Relaxed structures: Sn5Si7

One point defect at a time was put into Sn5Si7: Si vacancy (site 2 of 7); Sn vacancy (site 5 of 5); F interstitial. The perfect cell has 36 atoms. Its lattice was held, and the atoms relaxed.

A neutral Si vacancy (site 2 of 7) in Sn5Si7 (P3m1), 36-atom cell, spin-polarized, relaxed in PBE (GPAW):
{"group": "P31m", "cell": {"a": 7.284, "c": 20.778}, "sites": [["Si", "1a", 0, 0, 0.0912], ["Si", "1a", 0, 0, 0.206], ["Si", "1a", 0, 0, 0.5951], ["Si", "2b", "1/3", "2/3", 0.0919], ["Si", "2b", "1/3", "2/3", 0.2063], ["Si", "2b", "1/3", "2/3", 0.5857], ["Si", "2b", "1/3", "2/3", 0.6999], ["Si", "3c", 0, 0.3335, 0.238], ["Si", "3c", 0, 0.6671, 0.9197], ["Si", "3c", 0, 0.6692, 0.5564], ["Sn", "3c", 0, 0.2841, 0.7344], ["Sn", "3c", 0, 0.3317, 0.8748], ["Sn", "3c", 0, 0.3327, 0.3648], ["Sn", "3c", 0, 0.6657, 0.0467], ["Sn", "3c", 0, 0.668, 0.4294]]}

A neutral Sn vacancy (site 5 of 5) in Sn5Si7 (P3m1), 36-atom cell, spin-polarized, relaxed in PBE (GPAW):
{"group": "P31m", "cell": {"a": 7.284, "c": 20.778}, "sites": [["Si", "1a", 0, 0, 0.553], ["Si", "1a", 0, 0, 0.9533], ["Si", "2b", "1/3", "2/3", 0.5528], ["Si", "2b", "1/3", "2/3", 0.9226], ["Si", "3c", 0, 0.2811, 0.083], ["Si", "3c", 0, 0.3265, 0.1981], ["Si", "3c", 0, 0.3343, 0.5854], ["Si", "3c", 0, 0.3345, 0.7004], ["Si", "3c", 0, 0.666, 0.2315], ["Sn", "1a", 0, 0, 0.4252], ["Sn", "2b", "1/3", "2/3", 0.0488], ["Sn", "2b", "1/3", "2/3", 0.4255], ["Sn", "3c", 0, 0.6654, 0.3591], ["Sn", "3c", 0, 0.6697, 0.746], ["Sn", "3c", 0, 0.6864, 0.8868]]}

A neutral F interstitial in Sn5Si7 (P3m1), 36-atom cell, spin-polarized, relaxed in PBE (GPAW):
37
Lattice="6.3078 -3.6418 0 6.3078 3.6418 0 0 0 20.7778" pbc="T T T"
Si 2.109 1.21 1.59
Si 6.314 1.216 1.601
Si 10.514 1.207 1.601
Sn 6.314 -3.635 2.514
Sn 4.205 0 2.492
Sn 8.407 -0.009 2.514
Sn 4.152 0.031 5.335
Sn 6.253 -3.601 5.376
Sn 8.348 0.027 5.376
Si 2.058 -1.183 6.262
Si 6.229 -1.169 6.298
Si 10.464 -1.191 6.262
Si 10.543 -1.128 8.615
Si 5.822 -0.933 8.619
Si 8.351 2.359 8.615
Si 10.339 1.216 9.291
Si 6.219 1.364 9.291
F 7.096 -1.669 9.441
Si 3.11 0.632 9.559
Sn 4.301 -2.426 11.902
Sn 6.354 1.13 11.902
Sn 2.295 1.103 11.978
Sn 8.515 -0.049 13.161
Sn 6.403 3.576 13.161
Sn 4.339 -0.077 13.348
Si 0.074 -0.034 15.796
Si 8.477 -0.047 15.796
Si 4.301 -0.055 15.922
Si 6.394 -1.264 16.505
Si 4.277 2.396 16.476
Si 8.475 2.382 16.476
Si 4.254 2.41 18.84
Si 8.451 2.395 18.84
Si 6.368 -1.249 18.863
Sn 4.246 -2.45 19.762
Sn 2.157 1.183 19.758
Sn 6.348 1.189 19.762
